Relaxed structures: Ca4MgTe4S

In Ca4MgTe4S, every Mg atom was replaced by Zn or Hg. Each began in the structure of Ca4MgTe4S, and the atoms and the lattice relaxed within its symmetry.

Ca4ZnTe4S (Immm), unstable to distortion according to a learned potential, relaxed in PBEsol (VASP):
{"group": "Immm", "cell": {"a": 4.176, "b": 6.256, "c": 21.544}, "sites": [["Ca", "4i", 0, 0, 0.1988], ["Ca", "4i", 0, 0, 0.4146], ["S", "2d", 0, 0.5, 0], ["Te", "4j", 0, 0.5, 0.1955], ["Te", "4j", 0, 0.5, 0.4131], ["Zn", "2a", 0, 0, 0]]}

Ca4ZnTe4S (Immm), unstable to distortion according to a learned potential, relaxed in r2SCAN (VASP):
{"group": "Immm", "cell": {"a": 4.229, "b": 6.35, "c": 21.792}, "sites": [["Ca", "4i", 0, 0, 0.1988], ["Ca", "4i", 0, 0, 0.4147], ["S", "2d", 0, 0.5, 0], ["Te", "4j", 0, 0.5, 0.1957], ["Te", "4j", 0, 0.5, 0.4132], ["Zn", "2a", 0, 0, 0]]}

Ca4HgTe4S (Immm), unstable to distortion according to a learned potential, relaxed in PBEsol (VASP):
{"group": "Immm", "cell": {"a": 4.274, "b": 6.279, "c": 21.689}, "sites": [["Ca", "4i", 0, 0, 0.2023], ["Ca", "4i", 0, 0, 0.4149], ["Hg", "2a", 0, 0, 0], ["S", "2d", 0, 0.5, 0], ["Te", "4j", 0, 0.5, 0.1943], ["Te", "4j", 0, 0.5, 0.4064]]}

Ca4HgTe4S (Immm), unstable to distortion according to a learned potential, relaxed in r2SCAN (VASP):
{"group": "Immm", "cell": {"a": 4.328, "b": 6.377, "c": 21.958}, "sites": [["Ca", "4i", 0, 0, 0.2021], ["Ca", "4i", 0, 0, 0.4148], ["Hg", "2a", 0, 0, 0], ["S", "2d", 0, 0.5, 0], ["Te", "4j", 0, 0.5, 0.1947], ["Te", "4j", 0, 0.5, 0.4066]]}
